TiIrSi2 (P4/mmm)

TiIrSi2 was built from TiNiSi2 (Pmc21; itself made from TiSi by substitution) by replacing Ni by Ir.

We optimised the atoms and lattice with plane-wave PBE in VASP, keeping the symmetry. For comparison we relaxed it with the machine-learned potential MACE-MPA-0 and BLYP (Quantum ESPRESSO).

Computing times, on virtual CPUs of a shared server
Method | k-points | One run
PBE (VASP) | 11×11×11 | not given
BLYP (Quantum ESPRESSO) | 11×11×11 | 2.1 min on 2 CPUs
r2SCAN (Quantum ESPRESSO) | 11×11×11 | 1.8 min on 4 CPUs
MACE-MPA-0 | n/a | under 1 s on 1 CPU
One run is the wall time to compute the 4-atom cell from scratch, at fixed geometry with those k-points, plus any analysis of its bands, orbitals and charges, which differs between methods.

A machine-learned potential finds that this structure, once disturbed, distorts and gains at least 91 meV per atom. The density of states is a broadened average over interpolated bands, and can be 20% or more from the value at the Fermi level itself. PBE: This metal's shear constants change too much with the k-mesh or smearing to give. The Fermi velocity is from interpolated bands, which at times puts it 10 to 20% too low.

The crystal is tetragonal (P4/mmm). Its primitive cell in extended XYZ format, in Å:
4
Lattice="3.9612 0 0 0 3.9612 0 0 0 3.5378" pbc="T T T"
Si 0 1.981 0
Si 1.981 0 0
Ti 0 0 1.769
Ir 1.981 1.981 1.769

Property | Method and value
Formation energy (eV/atom) | PBE gives −0.529, MACE-MPA-0 gives −0.564
Volume per atom (Å³) | PBE gives 13.88, MACE-MPA-0 gives 13.43, BLYP gives 14.61
Bulk modulus (GPa) | PBE gives 189, MACE-MPA-0 gives 235
Density of states at E_F (states/eV per atom) | PBE gives 0.52, BLYP gives 0.55
Mean Fermi velocity (10⁵ m/s) | PBE gives 4.4, BLYP gives 4.3

It has no band gap in PBE, and the states at the Fermi level are mainly Ti d and Ir d.

At 0 K, PBE finds no imaginary vibration at the zone centre, though MACE-MPA-0 finds it unstable, with imaginary vibration in a supercell of 64 atoms (down to 83i cm⁻¹).